Relaxed structures from a DFT study of S on Si's site in Si (Fd-3m)

They can include metastable forms and reference structures, such as a clean host or a free molecule. Learned potentials proposed many of the starting structures, and made any amorphous part.

A periodic cell (SSi53, charge +2), relaxed in DD-RSH-CAM:
54
Lattice="8.1665 -8.1665 0 8.1665 0 8.1665 0 -8.1665 8.1665" pbc="T T T"
Si 4.766 -3.401 2.042
Si 7.454 -6.093 2.078
Si 2.079 -0.715 2.084
Si 8.801 -10.214 3.409
Si 6.118 -7.532 3.409
Si 3.4 -4.766 3.386
Si 4.772 -6.101 4.745
Si 2.065 -3.394 4.744
Si 7.468 -3.408 4.743
Si 4.759 -0.701 4.745
Si 7.484 -8.85 4.788
Si 10.212 -6.121 4.786
Si 8.817 -12.92 6.112
Si 6.119 -10.214 6.136
Si 11.562 -10.197 6.124
Si 3.414 -7.518 6.113
Si 8.848 -7.485 6.132
Si 6.136 -4.77 6.124
Si 2.098 -6.069 7.437
Si 4.766 -3.4 7.448
Si 7.425 -0.737 7.434
Si 7.496 -11.553 7.487
Si 4.782 -8.838 7.488
Si 10.207 -8.843 7.479
Si 7.491 -6.125 7.479
Si 12.915 -6.131 7.488
Si 10.2 -3.415 7.488
S 8.852 -15.643 8.811
Si 6.126 -12.929 8.815
Si 3.406 -10.207 8.816
Si 8.852 -10.196 8.847
Si 6.138 -7.48 8.847
Si 11.559 -7.489 8.848
Si 8.844 -4.772 8.848
Si 11.587 -12.913 8.893
Si 14.275 -10.223 8.896
Si 10.211 -11.542 10.204
Si 12.901 -8.85 10.206
Si 7.491 -8.843 10.195
Si 4.793 -6.121 10.205
Si 10.206 -6.126 10.196
Si 7.483 -3.431 10.206
Si 11.578 -15.606 11.575
Si 8.892 -12.925 11.573
Si 14.285 -12.925 11.591
Si 6.131 -10.202 11.553
Si 11.573 -10.214 11.591
Si 8.847 -7.484 11.555
Si 12.929 -11.569 12.942
Si 10.2 -8.838 12.908
Si 7.495 -6.131 12.908
Si 14.28 -15.618 14.278
Si 11.573 -12.924 14.304
Si 8.877 -10.216 14.278

A periodic cell (SSi53, charge +1, net moment 1 μB), relaxed in DD-RSH-CAM:
54
Lattice="8.1665 -8.1665 0 8.1665 0 8.1665 0 -8.1665 8.1665" pbc="T T T"
Si 4.766 -3.401 2.05
Si 7.41 -6.038 2.063
Si 2.128 -0.76 2.066
Si 8.835 -10.216 3.404
Si 6.119 -7.498 3.402
Si 3.401 -4.766 3.401
Si 7.49 -8.844 4.755
Si 4.763 -6.112 4.762
Si 10.206 -6.126 4.755
Si 2.055 -3.405 4.762
Si 7.474 -3.398 4.76
Si 4.767 -0.692 4.761
Si 8.819 -12.932 6.127
Si 6.127 -10.205 6.117
Si 11.566 -10.203 6.13
Si 3.401 -7.513 6.127
Si 8.848 -7.485 6.12
Si 6.13 -4.766 6.129
Si 7.455 -0.712 7.439
Si 7.484 -11.553 7.479
Si 4.779 -8.848 7.48
Si 10.206 -8.841 7.477
Si 2.064 -6.1 7.455
Si 7.492 -6.126 7.477
Si 12.919 -6.121 7.48
Si 4.763 -3.403 7.471
Si 10.212 -3.413 7.48
S 8.844 -15.654 8.831
Si 6.106 -12.907 8.823
Si 3.426 -10.227 8.823
Si 8.849 -10.201 8.843
Si 6.133 -7.483 8.843
Si 11.565 -7.485 8.844
Si 8.848 -4.768 8.844
Si 11.57 -12.929 8.889
Si 14.289 -10.21 8.886
Si 10.204 -11.55 10.208
Si 7.487 -8.845 10.195
Si 12.914 -8.842 10.208
Si 4.783 -6.129 10.209
Si 10.211 -6.122 10.198
Si 7.491 -3.418 10.207
Si 11.58 -15.64 11.571
Si 8.858 -12.918 11.57
Si 14.29 -12.927 11.581
Si 6.131 -10.201 11.564
Si 11.571 -10.209 11.581
Si 8.848 -7.484 11.555
Si 12.93 -11.569 12.93
Si 10.203 -8.84 12.91
Si 7.492 -6.13 12.91
Si 14.292 -15.626 14.29
Si 11.568 -12.931 14.284
Si 8.874 -10.207 14.29

A periodic cell (SSi53), relaxed in DD-RSH-CAM:
54
Lattice="8.1665 -8.1665 0 8.1665 0 8.1665 0 -8.1665 8.1665" pbc="T T T"
Si 4.758 -3.408 2.046
Si 2.158 -0.801 2.044
Si 7.366 -5.998 2.051
Si 8.856 -10.224 3.391
Si 6.111 -7.476 3.391
Si 3.397 -4.771 3.406
Si 7.487 -8.847 4.72
Si 10.196 -6.135 4.72
Si 4.747 -6.131 4.771
Si 2.037 -3.421 4.77
Si 7.475 -3.397 4.767
Si 4.765 -0.69 4.767
Si 8.813 -12.954 6.135
Si 6.127 -10.204 6.095
Si 11.562 -10.215 6.126
Si 3.378 -7.518 6.135
Si 8.841 -7.492 6.102
Si 6.118 -4.769 6.126
Si 7.476 -0.697 7.435
Si 7.466 -11.564 7.462
Si 4.767 -8.866 7.463
Si 10.198 -8.849 7.47
Si 2.023 -6.139 7.465
Si 7.483 -6.134 7.47
Si 12.92 -6.118 7.464
Si 4.752 -3.413 7.482
Si 10.217 -3.416 7.462
S 8.83 -15.672 8.837
Si 6.085 -12.898 8.822
Si 3.433 -10.248 8.821
Si 8.836 -10.215 8.832
Si 6.118 -7.497 8.833
Si 11.563 -7.485 8.832
Si 8.848 -4.77 8.831
Si 11.546 -12.952 8.877
Si 14.295 -10.205 8.868
Si 10.191 -11.566 10.205
Si 7.476 -8.857 10.19
Si 12.919 -8.841 10.2
Si 4.766 -6.142 10.205
Si 10.209 -6.124 10.192
Si 7.491 -3.415 10.199
Si 8.841 -7.492 11.548
Si 11.572 -15.676 11.558
Si 8.824 -12.922 11.561
Si 14.287 -12.935 11.563
Si 6.12 -10.211 11.569
Si 11.565 -10.212 11.563
Si 12.925 -11.575 12.915
Si 10.2 -8.852 12.902
Si 7.48 -6.134 12.902
Si 14.298 -15.641 14.293
Si 11.557 -12.946 14.263
Si 8.863 -10.204 14.292
